Relaxed structures: Sr4CaS5

In Sr4CaS5, every Ca atom was replaced by Zn, Cd or Ba. Each began in the structure of Sr4CaS5, and the atoms and the lattice relaxed within its symmetry.

Sr4CaS5 (I4/mmm), relaxed in AM05 (Quantum ESPRESSO):
{"group": "I4/mmm", "cell": {"a": 4.197, "c": 29.611}, "sites": [["Ca", "2a", 0, 0, 0], ["S", "2b", 0, 0, 0.5], ["S", "4e", 0, 0, 0.0969], ["S", "4e", 0, 0, 0.3004], ["Sr", "4e", 0, 0, 0.1991], ["Sr", "4e", 0, 0, 0.4018]]}

Sr4CaS5 (I4/mmm), relaxed in mBEEF (VASP):
{"group": "I4/mmm", "cell": {"a": 4.258, "c": 30.077}, "sites": [["Ca", "2a", 0, 0, 0], ["S", "2b", 0, 0, 0.5], ["S", "4e", 0, 0, 0.0969], ["S", "4e", 0, 0, 0.3005], ["Sr", "4e", 0, 0, 0.1991], ["Sr", "4e", 0, 0, 0.4019]]}

Sr4CaS5 (I4/mmm), relaxed in r2SCANh (our DFT code):
{"group": "I4/mmm", "cell": {"a": 4.23, "c": 29.844}, "sites": [["Ca", "2a", 0, 0, 0], ["S", "2b", 0, 0, 0.5], ["S", "4e", 0, 0, 0.0969], ["S", "4e", 0, 0, 0.3004], ["Sr", "4e", 0, 0, 0.199], ["Sr", "4e", 0, 0, 0.4018]]}

Sr4ZnS5 (I4/mmm), unstable to distortion according to a learned potential, relaxed in PBEsol (our DFT code):
{"group": "I4/mmm", "cell": {"a": 4.16, "c": 28.636}, "sites": [["S", "2b", 0, 0, 0.5], ["S", "4e", 0, 0, 0.0888], ["S", "4e", 0, 0, 0.3009], ["Sr", "4e", 0, 0, 0.1968], ["Sr", "4e", 0, 0, 0.4055], ["Zn", "2a", 0, 0, 0]]}

Sr4ZnS5 (I4/mmm), unstable to distortion according to a learned potential, relaxed in r2SCANh (our DFT code):
{"group": "I4/mmm", "cell": {"a": 4.21, "c": 28.897}, "sites": [["S", "2b", 0, 0, 0.5], ["S", "4e", 0, 0, 0.0883], ["S", "4e", 0, 0, 0.3011], ["Sr", "4e", 0, 0, 0.1966], ["Sr", "4e", 0, 0, 0.4059], ["Zn", "2a", 0, 0, 0]]}

Sr4ZnS5 (I4/mmm), unstable to distortion according to a learned potential, relaxed in HSE06 (our DFT code):
{"group": "I4/mmm", "cell": {"a": 4.209, "c": 28.916}, "sites": [["S", "2b", 0, 0, 0.5], ["S", "4e", 0, 0, 0.0886], ["S", "4e", 0, 0, 0.3011], ["Sr", "4e", 0, 0, 0.1968], ["Sr", "4e", 0, 0, 0.4059], ["Zn", "2a", 0, 0, 0]]}

Sr4ZnS5 (I4/mmm), unstable to distortion according to a learned potential, relaxed in WC (SIESTA):
{"group": "I4/mmm", "cell": {"a": 4.163, "c": 28.789}, "sites": [["S", "2b", 0, 0, 0.5], ["S", "4e", 0, 0, 0.0895], ["S", "4e", 0, 0, 0.3009], ["Sr", "4e", 0, 0, 0.1969], ["Sr", "4e", 0, 0, 0.4054], ["Zn", "2a", 0, 0, 0]]}

Sr4CdS5 (I4/mmm), unstable to distortion according to a learned potential, relaxed in r2SCANh (our DFT code):
{"group": "I4/mmm", "cell": {"a": 4.215, "c": 29.433}, "sites": [["Cd", "2a", 0, 0, 0], ["S", "2b", 0, 0, 0.5], ["S", "4e", 0, 0, 0.0938], ["S", "4e", 0, 0, 0.3009], ["Sr", "4e", 0, 0, 0.1982], ["Sr", "4e", 0, 0, 0.4041]]}

Sr4CdS5 (I4/mmm), unstable to distortion according to a learned potential, relaxed in HSE06 (our DFT code):
{"group": "I4/mmm", "cell": {"a": 4.215, "c": 29.426}, "sites": [["Cd", "2a", 0, 0, 0], ["S", "2b", 0, 0, 0.5], ["S", "4e", 0, 0, 0.0938], ["S", "4e", 0, 0, 0.3009], ["Sr", "4e", 0, 0, 0.1982], ["Sr", "4e", 0, 0, 0.4042]]}

Sr4CdS5 (I4/mmm), unstable to distortion according to a learned potential, relaxed in WC (SIESTA):
{"group": "I4/mmm", "cell": {"a": 4.177, "c": 29.241}, "sites": [["Cd", "2a", 0, 0, 0], ["S", "2b", 0, 0, 0.5], ["S", "4e", 0, 0, 0.0944], ["S", "4e", 0, 0, 0.3008], ["Sr", "4e", 0, 0, 0.1983], ["Sr", "4e", 0, 0, 0.404]]}

Sr4BaS5 (I4/mmm), relaxed in AM05 (Quantum ESPRESSO):
{"group": "I4/mmm", "cell": {"a": 4.3, "c": 30.334}, "sites": [["Ba", "2a", 0, 0, 0], ["S", "2b", 0, 0, 0.5], ["S", "4e", 0, 0, 0.1033], ["S", "4e", 0, 0, 0.2994], ["Sr", "4e", 0, 0, 0.201], ["Sr", "4e", 0, 0, 0.3977]]}

Sr4BaS5 (I4/mmm), relaxed in mBEEF (VASP):
{"group": "I4/mmm", "cell": {"a": 4.36, "c": 30.774}, "sites": [["Ba", "2a", 0, 0, 0], ["S", "2b", 0, 0, 0.5], ["S", "4e", 0, 0, 0.1033], ["S", "4e", 0, 0, 0.2994], ["Sr", "4e", 0, 0, 0.201], ["Sr", "4e", 0, 0, 0.3976]]}

Sr4BaS5 (I4/mmm), relaxed in r2SCANh (our DFT code):
{"group": "I4/mmm", "cell": {"a": 4.335, "c": 30.583}, "sites": [["Ba", "2a", 0, 0, 0], ["S", "2b", 0, 0, 0.5], ["S", "4e", 0, 0, 0.1033], ["S", "4e", 0, 0, 0.2994], ["Sr", "4e", 0, 0, 0.2011], ["Sr", "4e", 0, 0, 0.3977]]}

Sr4BaS5 (I4/mmm), relaxed in HSE06 (our DFT code):
{"group": "I4/mmm", "cell": {"a": 4.331, "c": 30.556}, "sites": [["Ba", "2a", 0, 0, 0], ["S", "2b", 0, 0, 0.5], ["S", "4e", 0, 0, 0.1033], ["S", "4e", 0, 0, 0.2994], ["Sr", "4e", 0, 0, 0.201], ["Sr", "4e", 0, 0, 0.3977]]}
